Relaxed structures: PdAu2Ag2Sb

The amount of Cd in PdAu2Ag2Sb was varied, by putting it in place of one Ag atom (next to 4 Au and 4 Pd) in cells of 24 and 12 atoms. In each cell the atoms and the lattice relaxed.

Cd substituting for Ag (next to 4 Au and 4 Pd) in PdAu2Ag2Sb (P-4m2), 12.5% Cd, relaxed in LDA (VASP):
{"group": "I-4m2", "cell": {"a": 8.196, "c": 14.318}, "sites": [["Ag", "2d", 0, 0.5, 0.75], ["Ag", "4e", 0, 0, 0.2502], ["Ag", "8g", 0.2491, 0.2491, 0], ["Au", "8i", 0, 0.2479, 0.3723], ["Au", "8i", 0, 0.2496, 0.8708], ["Cd", "2c", 0, 0.5, 0.25], ["Pd", "8h", 0.2497, 0.2503, 0.25], ["Sb", "2a", 0, 0, 0], ["Sb", "2b", 0, 0, 0.5], ["Sb", "4f", 0, 0.5, 0.5016]]}

Cd substituting for Ag (next to 4 Au and 4 Pd) in PdAu2Ag2Sb (P-4m2), 25% Cd, relaxed in LDA (VASP):
{"group": "I-42m", "cell": {"a": 5.783, "c": 14.46}, "sites": [["Ag", "2b", 0, 0, 0.5], ["Ag", "4d", 0, 0.5, 0.25], ["Au", "8i", 0.2459, 0.2459, 0.622], ["Cd", "2a", 0, 0, 0], ["Pd", "4c", 0, 0.5, 0], ["Sb", "4e", 0, 0, 0.2472]]}
